Relaxed structures: Hg5S2Se2Te

Films of Hg5S2Se2Te with (100) faces were cut to different thicknesses. Each has the bulk's composition, and bare surfaces. Indices refer to the conventional cell of the ordered crystal (Imm2). On the tetragonal axes of the simpler crystal in which Se and Te aren't told apart, (100) is of the type {100}. The in-plane lattice was held at the bulk's, and all atoms relaxed.

The (100) surface of Hg5S2Se2Te (Imm2), 4.3 Å film, relaxed in PBEsol (VASP):
20
Lattice="4.3424 0 0 0 30.3531 0 0 0 15.171" pbc="T T F"
Te 0 22.619 5.788
Se 0 28.608 6.114
Se 0 10.4 6.387
S 0 4.376 6.601
S 0 16.388 6.576
Hg 2.171 21.365 6.914
Hg 2.171 27.521 7.092
Hg 2.171 3.306 7.283
Hg 2.171 9.352 7.425
Hg 2.171 15.419 7.402
Hg 0 24.528 7.746
Hg 0 0.243 7.769
Hg 0 18.482 7.888
Hg 0 12.344 8.079
Hg 0 6.188 8.257
S 2.171 1.211 8.595
S 2.171 19.553 8.57
Se 2.171 25.576 8.784
Se 2.171 13.432 9.057
Te 2.171 7.442 9.383

The (100) surface of Hg5S2Se2Te (Imm2), 6.5 Å film, relaxed in PBEsol (VASP):
30
Lattice="4.3424 0 0 0 30.3531 0 0 0 17.3421" pbc="T T F"
Te 0 22.702 6.168
Se 0 10.811 6.309
Se 0 28.89 6.311
S 0 16.757 6.42
S 0 4.243 6.473
Hg 2.171 9.518 6.916
Hg 2.171 15.645 6.947
Hg 2.171 3.137 7.002
Hg 2.171 21.264 6.986
Hg 2.171 27.626 6.967
S 2.171 1.227 8.671
Hg 0 5.555 8.671
Te 2.171 7.368 8.671
Hg 0 12.019 8.671
Se 2.171 13.644 8.671
Hg 0 17.946 8.671
S 2.171 19.412 8.671
Hg 0 23.975 8.671
Se 2.171 25.631 8.671
Hg 0 30.104 8.671
Hg 2.171 3.137 10.34
Hg 2.171 9.518 10.426
Hg 2.171 15.645 10.395
Hg 2.171 21.264 10.356
Hg 2.171 27.626 10.375
S 0 4.243 10.869
S 0 16.757 10.922
Se 0 10.811 11.033
Se 0 28.89 11.031
Te 0 22.702 11.175

The (100) surface of Hg5S2Se2Te (Imm2), 8.7 Å film, relaxed in PBEsol (VASP):
40
Lattice="4.3424 0 0 0 30.3531 0 0 0 19.5131" pbc="T T F"
S 0 4.111 6.147
Se 0 10.837 6.077
Se 0 28.681 6.25
Te 0 22.442 6.35
S 0 16.822 6.67
Hg 2.171 9.598 6.848
Hg 2.171 3.135 6.926
Hg 2.171 27.57 7.183
Hg 2.171 15.744 7.284
Hg 2.171 21.205 7.512
Hg 0 5.873 7.895
Hg 0 12.27 8.244
Hg 0 30.335 8.266
Hg 0 24.276 8.391
S 2.171 1.31 8.633
Te 2.171 7.462 8.56
Hg 0 18.191 8.777
Se 2.171 13.664 8.867
Se 2.171 25.709 8.988
S 2.171 19.473 9.267
S 0 4.296 10.246
Se 0 10.532 10.525
Se 0 28.841 10.646
Hg 2.171 3.015 10.736
S 0 16.487 10.88
Te 0 22.638 10.954
Hg 2.171 9.099 11.122
Hg 2.171 15.159 11.248
Hg 2.171 27.446 11.269
Hg 2.171 21.049 11.619
Hg 0 6.029 12.002
Hg 0 0.568 12.229
Hg 0 12.394 12.33
Hg 0 18.311 12.587
Hg 0 24.775 12.665
S 2.171 1.646 12.843
Te 2.171 7.266 13.163
Se 2.171 13.504 13.263
S 2.171 19.287 13.366
Se 2.171 26.014 13.436
